Computed properties of PbTeO3 (P21/m)

PbTeO3 was derived from BaTeO3 (P21/m) by replacing Ba by Pb.

Method
GPAW relaxed the cell in PBEsol, with GPAW's PBE PAW data sets, plane waves to 800 eV, Gaussian smearing of 0.02 eV. That geometry also served for the hybrid r2SCANh (VASP). A copy was also relaxed with the machine-learned potential SevenNet-l3i5.

Computing times, on virtual CPUs of a shared Intel Xeon server
Method | k-points | One run
PBEsol (GPAW) | 6×5×4 | 5.3 min on 2 CPUs
r2SCAN (VASP) | 6×5×4 | not given
r2SCANh (VASP) | 4×3×2 | not given
SevenNet-l3i5 | n/a | under 1 s on 1 CPU
One run is the wall time to compute the 10-atom cell from scratch, at fixed geometry with those k-points, plus any analysis of its bands, orbitals and charges, which differs between methods.

An atom moved by 0.8 Å as the cell relaxed, so its bonds may not be those that it was built with. The cell's proportions changed by 42% as it relaxed. Spin-orbit coupling is left out of the properties listed below, though the crystal holds Pb and Te.

Properties
Band gap (eV): PBEsol gives 2.22, r2SCANh gives 3.18
Formation energy (eV/atom): PBEsol gives −1.146, SevenNet-l3i5 gives −1.120
Volume per atom (Å³): PBEsol gives 17.02, SevenNet-l3i5 gives 18.37
Harmonic-mean hole mass (m_e): PBEsol gives 1.26

In PBEsol the gap is nearly direct.

Stability
At 0 K, SevenNet-l3i5 finds it unstable, with imaginary vibration at the zone centre (down to 33i cm⁻¹).

Structure
The crystal is monoclinic (P21/m). Its primitive cell in fractional coordinates:
a, b, c = 4.298, 5.655, 7.019 Å; α, β, γ = 90°, 86.25°, 90°
O 0.2685 0.4882 0.3474
O 0.7315 0.9882 0.6526
O 0.7315 0.5118 0.6526
O 0.2685 0.0118 0.3474
O 0.8185 0.25 0.1424
O 0.1815 0.75 0.8576
Te 0.7434 0.75 0.842
Te 0.2566 0.25 0.158
Pb 0.7594 0.75 0.3565
Pb 0.2406 0.25 0.6435

Te has 4 O at 1.89 to 2.41 Å; Pb has 6 O at 2.47 to 2.64 Å.